Relaxed structures: Al4TeSe2S

Shear strain was applied to Al4TeSe2S between [1-100] and [0001]. The strain is the decrease of the right angle between them, in hundredths of a radian. Indices refer to the conventional cell of the ordered crystal (P3m1). Only the atoms relaxed in the strained cells.

Al4TeSe2S (P3m1), +0.75% shear strain between [1-100] and [0001], relaxed in PBE+D3(BJ) (GPAW) (doubtful):
{"group": "Cm", "cell": {"a": 6.529, "b": 3.77, "c": 16.279, "beta": 90.43}, "sites": [["Al", "2a", 0.1657, 0.5, 0.4199], ["Al", "2a", 0.1678, 0.5, 0.5773], ["Al", "2a", 0.3323, 0, 0.9158], ["Al", "2a", 0.3339, 0, 0.0727], ["S", "2a", 0.3313, 0, 0.3607], ["Se", "2a", 0.3357, 0, 0.6482], ["Se", "2a", 0.4977, 0.5, 0.8447], ["Te", "2a", 0.0022, 0, 0.1605]]}

Al4TeSe2S (P3m1), +1.5% shear strain between [1-100] and [0001], relaxed in PBE+D3(BJ) (GPAW) (doubtful):
{"group": "Cm", "cell": {"a": 6.53, "b": 3.77, "c": 16.279, "beta": 90.86}, "sites": [["Al", "2a", 0.165, 0.5, 0.4199], ["Al", "2a", 0.1692, 0.5, 0.5773], ["Al", "2a", 0.331, 0, 0.9158], ["Al", "2a", 0.3343, 0, 0.0727], ["S", "2a", 0.3296, 0, 0.3607], ["Se", "2a", 0.3383, 0, 0.6482], ["Se", "2a", 0.4951, 0.5, 0.8447], ["Te", "2a", 0.0041, 0, 0.1605]]}

Al4TeSe2S (P3m1), +2.25% shear strain between [1-100] and [0001], relaxed in PBE+D3(BJ) (GPAW) (doubtful):
{"group": "Cm", "cell": {"a": 6.53, "b": 3.77, "c": 16.28, "beta": 91.29}, "sites": [["Al", "2a", 0.1645, 0.5, 0.4199], ["Al", "2a", 0.1709, 0.5, 0.5773], ["Al", "2a", 0.3295, 0, 0.9158], ["Al", "2a", 0.3344, 0, 0.0727], ["S", "2a", 0.3281, 0, 0.3607], ["Se", "2a", 0.3413, 0, 0.6482], ["Se", "2a", 0.4923, 0.5, 0.8447], ["Te", "2a", 0.0057, 0, 0.1605]]}
